Computed properties of Ca2CuFeO4 (P4/mmm)

The starting structure is that of SrFeO2 (P4/mmm), with half of the Fe replaced by Cu and Sr replaced by Ca in one ordered arrangement.

The geometry is from PBEsol (GPAW, 800 eV cutoff) under symmetry constraints. Single-point runs followed with r2SCAN (VASP). Values from the machine-learned potential SevenNet-l3i5 follow a separate relaxation.

Computing times, on virtual CPUs of a shared server
Method | k-points | One run
PBEsol (GPAW) | 9×9×6 | 2 min on 8 CPUs
r2SCAN (VASP) | 9×9×6 | not given
HSE06 (VASP) | 5×5×3 | not given
SevenNet-l3i5 | n/a | under 1 s on 1 CPU
One run is the wall time to compute the 8-atom cell from scratch, at fixed geometry with those k-points, plus any analysis of its bands, orbitals and charges, which differs between methods.

Bulk Ca2CuFeO4 was computed with parallel spins. At its relaxed geometry under PBEsol, one antiparallel start ends about 105 meV per magnetic atom higher, and no other order was tried.

The crystal is tetragonal (P4/mmm). Its primitive cell in JSON:
{"lattice_angstrom": [[-3.8203, 0.0, 0.0], [0.0, -3.8203, 0.0], [0.0, 0.0, 6.3594]], "species": ["O", "O", "O", "O", "Ca", "Ca", "Fe", "Cu"], "fractional": [[0.5, 0.0, 0.0], [0.0, 0.5, 0.0], [0.5, 0.0, 0.5], [0.0, 0.5, 0.5], [0.5, 0.5, 0.2397], [0.5, 0.5, 0.7603], [0.0, 0.0, 0.5], [0.0, 0.0, 0.0]]}

Property | Method and value
Formation energy (eV/atom) | PBEsol gives −1.919
Spin moment per atom (μB) | PBEsol gives 0.37, r2SCAN gives 0.46
Volume per atom (Å³) | PBEsol gives 11.60, SevenNet-l3i5 gives 12.41
Bulk modulus (GPa) | SevenNet-l3i5 gives 114

It has no band gap in PBEsol, and the states at the Fermi level are mainly Fe d.

At 0 K, SevenNet-l3i5 finds it unstable, with imaginary vibration at the zone centre (down to 78i cm⁻¹).